ZrNbMn2Ge2 (P4mm)

This crystal was derived from ZrNbV2Ge2 (P4mm) by replacing V by Mn.

The geometry is from r2SCAN (VASP, 500 eV cutoff) under symmetry constraints. Values from PBEsol (VASP) and the machine-learned potential PET-OMat-S follow a separate relaxation.

Computing times, on virtual CPUs of a shared Intel Xeon server
Method | k-points | One run
r2SCAN (VASP) | 10×10×5 | not given
r2SCAN (GPAW) | 10×10×5 | 3.1 min on 8 CPUs
PBEsol (VASP) | 10×10×5 | not given
v2-sregTM (VASP) | 10×10×5 | not given
PET-OMat-S | n/a | under 1 s on 1 CPU
PBEsol+DMFT (w2dynamics) | 12×12×6 | not given
One run is the wall time to compute the 6-atom cell from scratch, at fixed geometry with those k-points, plus any analysis of its bands, orbitals and charges, which differs between methods. DMFT's k-points and times are for primitive cells, which can have fewer atoms, and one run covers its bands and all the iterations of its loop.

r2SCAN tends to overstate a metal's moments. The formation energy's elemental references include antiferromagnetic fcc Mn. The density of states is a broadened average over interpolated bands, and can be 20% or more from the value at the Fermi level itself. Bulk ZrNbMn2Ge2 was computed with parallel spins. At its relaxed geometry under PBEsol, the lower of two antiparallel starts ends within 15 meV per magnetic atom, so the true order is left open. That test may not hold for r2SCAN, which finds much larger moments.

data_ZrNbMn2Ge2
_symmetry_space_group_name_H-M 'P4mm'
_symmetry_Int_Tables_number 99
_cell_length_a 3.707
_cell_length_b 3.707
_cell_length_c 6.876
_cell_angle_alpha 90
_cell_angle_beta 90
_cell_angle_gamma 90
loop_
_atom_site_label
_atom_site_fract_x
_atom_site_fract_y
_atom_site_fract_z
Mn1 0 0.5 0.632
Ge1 0 0 0.3861
Ge2 0.5 0.5 0.8811
Zr1 0 0 0.9864
Nb1 0.5 0.5 0.2884

At 0 K, PET-OMat-S finds no imaginary vibration in a supercell of 48 atoms.

Property | r2SCAN | PBEsol | PET-OMat-S
Formation energy (eV/atom) | −0.514 | −0.518 | −0.498
Spin moment per atom (μB) | 0.79 | 0.66 | n/a
Volume per atom (Å³) | 15.75 | 15.14 | 15.76
Bulk modulus (GPa) | n/a | n/a | 145
Density of states at E_F (states/eV per atom) | 0.53 | 0.60 | n/a

It has no band gap in r2SCAN, and the states at the Fermi level are mainly Mn d and Nb d. Dynamical mean-field theory (PBEsol+DMFT in w2dynamics; U = 6 eV and J = 0.76 eV on Mn d; U = 3 eV and J = 0.48 eV on Nb d) describes the paramagnet at 600 K. Such results depend on U and J. The paramagnet is a bad metal, in which d electrons of Mn scatter too strongly to form quasiparticles, so it has no mass enhancement. It has unscreened d moments of up to 2.4 μB.